Relaxed structures: CaHfIrZn

One point defect at a time was put into CaHfIrZn: Ca-on-Zn antisite; Ir-on-Zn antisite; Zn-on-Hf antisite. The perfect cell has 32 atoms. Its lattice was held, and the atoms relaxed.

A neutral Ca-on-Zn antisite in CaHfIrZn (F-43m), 32-atom cell, relaxed in PBEsol (Quantum ESPRESSO):
{"group": "F-43m", "cell": {"a": 13.278}, "sites": [["Ca", "4a", 0, 0, 0], ["Ca", "16e", 0.124, 0.124, 0.376], ["Ca", "16e", 0.1276, 0.1276, 0.8724], ["Hf", "16e", 0.1245, 0.1245, 0.6245], ["Hf", "16e", 0.13, 0.13, 0.13], ["Ir", "4c", 0.25, 0.25, 0.25], ["Ir", "4d", 0.25, 0.25, 0.75], ["Ir", "24f", 0, 0, 0.2474], ["Zn", "4b", 0, 0, 0.5], ["Zn", "24g", 0.0015, 0.25, 0.75]]}

A neutral Ir-on-Zn antisite in CaHfIrZn (F-43m), 32-atom cell, relaxed in PBEsol (Quantum ESPRESSO):
{"group": "F-43m", "cell": {"a": 13.278}, "sites": [["Ca", "16e", 0.1259, 0.1259, 0.8741], ["Ca", "16e", 0.1262, 0.1262, 0.3738], ["Hf", "16e", 0.1207, 0.1207, 0.1207], ["Hf", "16e", 0.1251, 0.1251, 0.6251], ["Ir", "4a", 0, 0, 0], ["Ir", "4c", 0.25, 0.25, 0.25], ["Ir", "4d", 0.25, 0.25, 0.75], ["Ir", "24f", 0, 0, 0.251], ["Zn", "4b", 0, 0, 0.5], ["Zn", "24g", 0.002, 0.25, 0.25]]}

A neutral Zn-on-Hf antisite in CaHfIrZn (F-43m), 32-atom cell, relaxed in PBEsol (Quantum ESPRESSO):
{"group": "F-43m", "cell": {"a": 13.278}, "sites": [["Ca", "4a", 0, 0, 0], ["Ca", "4b", 0, 0, 0.5], ["Ca", "24g", 0.0075, 0.25, 0.75], ["Hf", "4c", 0.25, 0.25, 0.25], ["Hf", "24f", 0, 0, 0.2475], ["Ir", "16e", 0.1185, 0.1185, 0.8815], ["Ir", "16e", 0.1268, 0.1268, 0.3732], ["Zn", "4d", 0.25, 0.25, 0.75], ["Zn", "16e", 0.124, 0.124, 0.624], ["Zn", "16e", 0.1271, 0.1271, 0.1271]]}
